Computed properties of Co4PtNi (P6/mmm)

The starting structure is a calculated one from the Alexandria database (agm003755701).

The geometry is from PBEsol (VASP, 450 eV cutoff) under symmetry constraints. Values from the machine-learned potential PET-OMat-S follow a separate relaxation.

Computing times, on virtual CPUs of a shared AMD EPYC server
Method | k-points | One run
PBEsol (VASP) | 11×11×8 | not given
r2SCAN-L (VASP) | 11×11×8 | not given
r2SCAN (Quantum ESPRESSO) | 11×11×8 | 9.1 min on 16 CPUs
PET-OMat-S | n/a | under 1 s on 1 CPU
PBEsol+DMFT (w2dynamics) | 14×14×10 | not given
One run is the wall time to compute the 6-atom cell from scratch, at fixed geometry with those k-points, plus any analysis of its bands, orbitals and charges, which differs between methods. DMFT's k-points and times are for primitive cells, which can have fewer atoms, and one run covers its bands and all the iterations of its loop.

The anisotropy is the energy with the spins across an axis, as a mean over such directions, less that with them along it. Here that axis is the crystal's main axis of symmetry. It is the spin-orbit part alone, with no dipolar or shape energy, for a perfectly ordered crystal at 0 K, from the magnetic force theorem on a finer k-mesh than the one listed (in the first method, 19×19×13). In tests on 17 metals, PBEsol gave the measured sign for 16, but came within a factor of two for only 10. Bulk Co4PtNi was computed with parallel spins. At its relaxed geometry under PBEsol, the lower of two antiparallel starts ends about 45 meV per magnetic atom higher, and no other order was tried.

The crystal is hexagonal, P6/mmm (No. 191), with a = 3.979 Å, c = 4.974 Å. Its sites are Co 4h (1/3, 2/3, 0.238); Ni 1a (0, 0, 0); Pt 1b (0, 0, 1/2).

Method | Formation energy (eV/atom) | Spin moment per atom (μB) | Volume per atom (Å³) | Magnetocrystalline anisotropy (positive for an easy axis), in meV/atom
PBEsol | 0.027 | 1.32 | 11.36 | −0.352
PET-OMat-S | 0.007 | n/a | 11.89 | n/a

It has no band gap in PBEsol, and the states at the Fermi level are mainly Co d. In GPAW, PBEsol gives a magnetocrystalline anisotropy (positive for an easy axis) of −0.312 meV/atom. With levels on about a quarter more k-points along each axis than its usual fine mesh, PBEsol gives a magnetocrystalline anisotropy (positive for an easy axis) of −0.430 meV/atom. LDA in the program GPAW disagrees on the magnetocrystalline anisotropy (positive for an easy axis), giving −0.509 meV/atom. Dynamical mean-field theory (PBEsol+DMFT in w2dynamics; U = 7.3 eV and J = 0.88 eV on Co d; U = 8.5 eV and J = 0.93 eV on Ni d) describes the paramagnet at 600 K. Such results depend on U and J. The paramagnet is a metal whose quasiparticles are damped, so its mass enhancement is rough. It has a mass enhancement of 2.6 and unscreened d moments of up to 1.1 μB.

At 0 K, PET-OMat-S finds no imaginary vibration in a supercell of 48 atoms. In PBEsol it is unstable against its elements.